Relaxed structures: GaAlAs2

In GaAlAs2, every As atom was replaced by P or Sb. Each began in the structure of GaAlAs2, and the atoms and the lattice relaxed within its symmetry.

GaAlAs2 (P3m1), relaxed in PBEsol+D3(BJ) (GPAW):
{"group": "P3m1", "cell": {"a": 3.974, "c": 13.078}, "sites": [["Al", "1a", 0, 0, 0.5], ["Al", "1b", "1/3", "2/3", 0.2504], ["As", "1a", 0, 0, 0.3129], ["As", "1a", 0, 0, 0.8125], ["As", "1b", "1/3", "2/3", 0.0633], ["As", "1b", "1/3", "2/3", 0.5621], ["Ga", "1a", 0, 0, 0.9996], ["Ga", "1b", "1/3", "2/3", 0.7493]]}

GaAlAs2 (P3m1), relaxed in RPBE (SIESTA):
{"group": "P3m1", "cell": {"a": 4.104, "c": 13.491}, "sites": [["Al", "1a", 0, 0, 0.4992], ["Al", "1b", "1/3", "2/3", 0.2512], ["As", "1a", 0, 0, 0.3127], ["As", "1a", 0, 0, 0.8125], ["As", "1b", "1/3", "2/3", 0.0649], ["As", "1b", "1/3", "2/3", 0.5603], ["Ga", "1a", 0, 0, 0.0006], ["Ga", "1b", "1/3", "2/3", 0.7486]]}

GaAlP2 (P3m1), relaxed in PBEsol+D3(BJ) (GPAW):
{"group": "P3m1", "cell": {"a": 3.835, "c": 12.615}, "sites": [["Al", "1a", 0, 0, 0.4998], ["Al", "1b", "1/3", "2/3", 0.2505], ["Ga", "1a", 0, 0, 0.9998], ["Ga", "1b", "1/3", "2/3", 0.7493], ["P", "1a", 0, 0, 0.3128], ["P", "1a", 0, 0, 0.8125], ["P", "1b", "1/3", "2/3", 0.0636], ["P", "1b", "1/3", "2/3", 0.5617]]}

GaAlSb2 (P3m1), relaxed in PBEsol (VASP):
{"group": "P3m1", "cell": {"a": 4.329, "c": 14.258}, "sites": [["Al", "1a", 0, 0, 0.5007], ["Al", "1b", "1/3", "2/3", 0.2491], ["Ga", "1a", 0, 0, 0.9988], ["Ga", "1b", "1/3", "2/3", 0.7505], ["Sb", "1a", 0, 0, 0.3129], ["Sb", "1a", 0, 0, 0.8125], ["Sb", "1b", "1/3", "2/3", 0.0612], ["Sb", "1b", "1/3", "2/3", 0.5642]]}

GaAlSb2 (P3m1), relaxed in PBEsol+D3(BJ) (GPAW):
{"group": "P3m1", "cell": {"a": 4.276, "c": 14.091}, "sites": [["Al", "1a", 0, 0, 0.5005], ["Al", "1b", "1/3", "2/3", 0.2492], ["Ga", "1a", 0, 0, 0.9989], ["Ga", "1b", "1/3", "2/3", 0.7503], ["Sb", "1a", 0, 0, 0.313], ["Sb", "1a", 0, 0, 0.8126], ["Sb", "1b", "1/3", "2/3", 0.0616], ["Sb", "1b", "1/3", "2/3", 0.5639]]}

GaAlSb2 (P3m1), relaxed in RPBE (SIESTA):
{"group": "P3m1", "cell": {"a": 4.441, "c": 14.608}, "sites": [["Al", "1a", 0, 0, 0.4995], ["Al", "1b", "1/3", "2/3", 0.2506], ["Ga", "1a", 0, 0, 0.0002], ["Ga", "1b", "1/3", "2/3", 0.7491], ["Sb", "1a", 0, 0, 0.3127], ["Sb", "1a", 0, 0, 0.8126], ["Sb", "1b", "1/3", "2/3", 0.0639], ["Sb", "1b", "1/3", "2/3", 0.5613]]}

GaAlP2 (P3m1), held on the lattice of GaAlAs2, relaxed in PBEsol (VASP):
{"group": "P3m1", "cell": {"a": 4.0, "c": 13.162}, "sites": [["Al", "1a", 0, 0, 0.5004], ["Al", "1b", "1/3", "2/3", 0.2501], ["Ga", "1a", 0, 0, 0.9995], ["Ga", "1b", "1/3", "2/3", 0.7499], ["P", "1a", 0, 0, 0.3127], ["P", "1a", 0, 0, 0.8124], ["P", "1b", "1/3", "2/3", 0.0624], ["P", "1b", "1/3", "2/3", 0.5626]]}

GaAlP2 (P3m1), held on the lattice of GaAlAs2, relaxed in PBEsol+D3(BJ) (GPAW):
{"group": "P3m1", "cell": {"a": 3.974, "c": 13.083}, "sites": [["Al", "1a", 0, 0, 0.4999], ["Al", "1b", "1/3", "2/3", 0.2505], ["Ga", "1a", 0, 0, 0.9999], ["Ga", "1b", "1/3", "2/3", 0.7494], ["P", "1a", 0, 0, 0.3127], ["P", "1a", 0, 0, 0.8124], ["P", "1b", "1/3", "2/3", 0.0634], ["P", "1b", "1/3", "2/3", 0.5617]]}
